Relaxed structures: In6PAs3Sb2

The amount of Hg in In6PAs3Sb2 was varied, by putting it in place of one In atom (site 1 of 6) in cells of 48 and 12 atoms. In each cell the atoms and the lattice relaxed.

Hg substituting for In (site 1 of 6) in In6PAs3Sb2 (P3m1), 4.17% Hg, relaxed in PBE:
{"group": "P3m1", "cell": {"a": 8.111, "c": 21.099}, "sites": [["As", "1a", 0, 0, 0.3383], ["As", "1a", 0, 0, 0.834], ["As", "1c", "2/3", "1/3", 0.9953], ["As", "3d", 0.0011, 0.5005, 0.339], ["As", "3d", 0.0021, 0.501, 0.8359], ["As", "3d", 0.1648, 0.3296, 0.9972], ["Hg", "1a", 0, 0, 0.0766], ["In", "1a", 0, 0, 0.5653], ["In", "1b", "1/3", "2/3", 0.4213], ["In", "1b", "1/3", "2/3", 0.9187], ["In", "1c", "2/3", "1/3", 0.2676], ["In", "1c", "2/3", "1/3", 0.763], ["In", "3d", 0.167, 0.334, 0.2654], ["In", "3d", 0.1674, 0.3347, 0.761], ["In", "3d", 0.3313, 0.1657, 0.9158], ["In", "3d", 0.3324, 0.1662, 0.4205], ["In", "3d", 0.5003, 0.0007, 0.5643], ["In", "3d", 0.5005, 0.001, 0.0698], ["P", "1c", "2/3", "1/3", 0.496], ["P", "3d", 0.1664, 0.3327, 0.4967], ["Sb", "1b", "1/3", "2/3", 0.1676], ["Sb", "1b", "1/3", "2/3", 0.6637], ["Sb", "3d", 0.3353, 0.1676, 0.6643], ["Sb", "3d", 0.3359, 0.168, 0.1676]]}

Hg substituting for In (site 1 of 6) in In6PAs3Sb2 (P3m1), 16.7% Hg, relaxed in PBE:
12
Lattice="4.0389 0 0 -2.0194 3.4978 0 0 0 21.1406" pbc="T T T"
Hg 2.019 1.166 1.562
Sb 0 2.332 3.511
In 0 0 5.599
As 2.019 1.166 7.155
In 0 2.332 8.883
P 0 0 10.489
In 2.019 1.166 11.94
Sb 0 2.332 14.038
In 0 0 16.102
As 2.019 1.166 17.663
In 0 2.332 19.413
As 0 0 21.058
